Relaxed structures: SiS2

In SiS2, one Si atom in 12 was replaced by In, Sb or Bi. All runs used one cell of 36 atoms, in which the atoms and the lattice relaxed.

In substituting for Si in SiS2 (P21/c), 1 in 12, spin-polarized, relaxed in r2SCAN+D3(BJ):
36
Lattice="7.757 0.0813 -5.7868 1.3643 -7.758 -5.7247 -4.7435 7.7062 -5.6496" pbc="T T T"
Si 4.32 2.834 -13.507
Si 2.301 -0.978 -12.137
S 1.506 0.902 -11.515
S 1.259 -2.688 -11.418
S 4.289 -0.768 -11.383
S 4.443 2.9 -11.373
S 1.308 4.911 -11.366
In -2.671 1.085 -10.692
Si 3.486 1.11 -10.738
Si 1.575 -2.751 -9.302
Si 1.612 4.94 -9.255
S 7.109 -4.708 -8.731
S 0.833 -4.647 -8.677
S 3.609 -2.924 -8.705
S 3.764 -6.604 -8.643
S 6.814 -1.12 -8.629
S 3.742 1.089 -8.62
S 0.78 3.081 -8.6
S 0.562 -1.055 -8.499
S 3.592 4.716 -8.482
S 0.685 6.73 -8.541
S -2.639 4.624 -8.43
S -2.366 1.051 -8.271
Si 2.854 -4.789 -7.973
Si 2.774 2.835 -7.882
Si 7.07 -1.08 -6.499
Si 0.851 -1.061 -6.374
S 3.201 -4.674 -5.911
S 6.175 0.748 -5.93
S 3.055 2.774 -5.771
S -0.131 -2.826 -5.68
S 0.065 0.817 -5.72
S -3.421 6.532 -5.692
S 2.846 -0.86 -5.643
Si 2.071 1.034 -5.028
Si 0.112 -2.891 -3.556

In substituting for Si in SiS2 (P21/c), 1 in 12, spin-polarized, relaxed in rVV10:
36
Lattice="7.7002 0.0772 -5.8473 1.357 -7.8407 -5.7877 -4.7045 7.7795 -5.6965" pbc="T T T"
Si 4.308 2.849 -13.633
Si 2.273 -0.997 -12.267
S 1.475 0.906 -11.625
S 1.223 -2.735 -11.548
S 4.281 -0.791 -11.485
S 4.44 2.931 -11.473
S 1.285 4.947 -11.487
In -2.614 1.069 -10.773
Si 3.479 1.115 -10.83
Si 1.542 -2.787 -9.407
Si 1.596 4.989 -9.353
S 7.031 -4.763 -8.817
S 0.795 -4.704 -8.763
S 3.601 -2.963 -8.803
S 3.759 -6.69 -8.716
S 6.749 -1.127 -8.736
S 3.746 1.085 -8.688
S 0.758 3.111 -8.672
S 0.53 -1.058 -8.6
S 3.601 4.762 -8.565
S 0.663 6.806 -8.635
S -2.583 4.652 -8.533
S -2.327 1.031 -8.316
Si 2.843 -4.847 -8.047
Si 2.778 2.861 -7.944
Si 7.017 -1.088 -6.58
Si 0.826 -1.074 -6.449
S 3.195 -4.706 -5.962
S 6.108 0.758 -6.006
S -0.164 -2.866 -5.757
S 0.043 0.828 -5.774
S 3.067 2.807 -5.808
S -3.354 6.581 -5.757
S 2.845 -0.877 -5.701
Si 2.073 1.041 -5.063
Si 0.101 -2.925 -3.609

Sb substituting for Si in SiS2 (P21/c), 1 in 12, spin-polarized, relaxed in r2SCAN+D3(BJ):
36
Lattice="7.7664 0.0511 -5.7858 1.3717 -7.7611 -5.7694 -4.833 7.7102 -5.7056" pbc="T T T"
Si 2.274 -1.029 -12.204
S 1.49 0.861 -11.591
S 1.206 -2.72 -11.464
S 4.267 -0.822 -11.463
S -2.285 -0.794 -11.419
S 4.483 2.828 -11.407
S 1.317 4.871 -11.416
Si 3.466 1.051 -10.811
Sb -3.17 1.367 -10.74
Si 1.571 -2.805 -9.355
Si 1.588 4.917 -9.295
S 3.802 -6.659 -8.77
S 3.621 -2.975 -8.799
S 0.858 -4.712 -8.707
S 7.159 -4.726 -8.666
S 3.695 1.039 -8.692
S 0.747 3.053 -8.675
S 6.818 -1.132 -8.629
S 0.649 6.688 -8.564
S 0.533 -1.139 -8.524
S 3.571 4.678 -8.54
S -2.404 1.118 -8.407
S -2.717 4.696 -8.436
Si 2.902 -4.853 -8.083
Si 2.74 2.796 -7.963
Si -3.466 2.814 -7.737
Si 6.983 -1.042 -6.495
Si 0.846 -1.132 -6.405
S 3.332 -4.786 -6.015
S 5.857 0.683 -6.046
S 0.051 0.748 -5.768
S 3.004 2.749 -5.85
S 2.847 -0.91 -5.705
S -0.115 -2.886 -5.647
Si 2.068 0.989 -5.104
Si 0.135 -2.871 -3.517

Sb substituting for Si in SiS2 (P21/c), 1 in 12, spin-polarized, relaxed in rVV10:
36
Lattice="7.6564 0.0491 -5.8278 1.3388 -7.8634 -5.8331 -4.7914 7.8068 -5.7795" pbc="T T T"
Si 2.19 -1.034 -12.34
S 1.403 0.878 -11.708
S 1.109 -2.751 -11.605
S -2.229 -0.849 -11.568
S 4.203 -0.832 -11.571
S 4.422 2.877 -11.501
S 1.256 4.921 -11.537
Si 3.402 1.068 -10.909
Sb -3.13 1.344 -10.841
Si 1.488 -2.839 -9.473
Si 1.538 4.989 -9.393
S 3.566 -3.018 -8.92
S 3.739 -6.753 -8.849
S 0.771 -4.767 -8.812
S 3.64 1.044 -8.767
S 0.681 3.108 -8.755
S 7.049 -4.809 -8.742
S 6.701 -1.162 -8.716
S 0.603 6.796 -8.665
S 0.459 -1.142 -8.625
S -2.658 4.742 -8.556
S 3.541 4.737 -8.615
S -2.328 1.117 -8.456
Si 2.839 -4.912 -8.172
Si 2.695 2.834 -8.029
Si -3.401 2.842 -7.816
Si 6.895 -1.071 -6.561
Si 0.786 -1.154 -6.481
S 3.279 -4.802 -6.087
S 5.754 0.68 -6.123
S 2.965 2.787 -5.891
S 2.81 -0.925 -5.763
S -0.014 0.746 -5.817
S -0.166 -2.943 -5.722
Si 2.027 0.997 -5.143
Si 0.125 -2.927 -3.571

Bi substituting for Si in SiS2 (P21/c), 1 in 12, spin-polarized, relaxed in r2SCAN+D3(BJ):
36
Lattice="7.7439 0.0725 -5.7931 1.3332 -7.7926 -5.7935 -4.8262 7.7342 -5.7512" pbc="T T T"
Si 2.23 -1.012 -12.259
S 1.446 0.879 -11.647
S 1.151 -2.695 -11.515
S 4.222 -0.799 -11.512
S 4.425 2.866 -11.429
S 1.295 4.89 -11.448
Si 3.418 1.073 -10.857
Bi -3.21 1.419 -10.813
Si 1.54 -2.796 -9.411
Si 1.568 4.946 -9.329
S 3.605 -2.964 -8.915
S 3.771 -6.665 -8.827
S 0.844 -4.708 -8.762
S 7.136 -4.734 -8.685
S 3.643 1.048 -8.738
S 0.71 3.088 -8.708
S 6.779 -1.145 -8.633
S 3.547 4.69 -8.565
S 0.648 6.729 -8.597
S 0.504 -1.147 -8.541
S -2.714 4.685 -8.49
S -2.417 1.113 -8.382
Si 2.899 -4.835 -8.162
Si 2.702 2.809 -8.002
Si -3.468 2.815 -7.755
Si 6.966 -1.051 -6.494
Si 0.829 -1.15 -6.422
S 3.35 -4.699 -6.114
S 5.778 0.65 -6.07
S 2.97 2.748 -5.89
S 0.029 0.725 -5.774
S -0.122 -2.908 -5.652
S 2.832 -0.917 -5.727
S -3.647 6.931 -5.717
Si 2.051 0.986 -5.132
Si 0.128 -2.892 -3.518

Bi substituting for Si in SiS2 (P21/c), 1 in 12, spin-polarized, relaxed in rVV10:
36
Lattice="7.6863 0.0694 -5.8607 1.3328 -7.8691 -5.8534 -4.7807 7.8101 -5.8005" pbc="T T T"
Si 2.2 -1.016 -12.397
S 1.414 0.898 -11.766
S 1.104 -2.721 -11.657
S 4.213 -0.81 -11.621
S 1.297 4.924 -11.574
S 4.426 2.907 -11.52
Si 3.407 1.087 -10.952
Bi -3.129 1.413 -10.887
Si 1.502 -2.819 -9.529
Si 1.562 5.002 -9.43
S 3.596 -2.985 -9.036
S 3.77 -6.735 -8.896
S 0.811 -4.754 -8.863
S 7.087 -4.806 -8.783
S 3.634 1.044 -8.809
S 0.689 3.127 -8.79
S 6.72 -1.166 -8.748
S 0.632 6.816 -8.704
S 0.465 -1.144 -8.642
S -2.642 4.723 -8.581
S 3.559 4.739 -8.638
S -2.326 1.107 -8.401
Si 2.891 -4.872 -8.245
Si 2.7 2.837 -8.064
Si -3.392 2.836 -7.805
Si 6.93 -1.07 -6.587
Si 0.801 -1.168 -6.498
S 3.348 -4.688 -6.182
S 5.731 0.648 -6.164
S 2.974 2.78 -5.928
S 2.827 -0.936 -5.783
S 0 0.727 -5.82
S -3.552 6.968 -5.785
S -0.152 -2.958 -5.729
Si 2.046 0.991 -5.166
Si 0.129 -2.936 -3.572
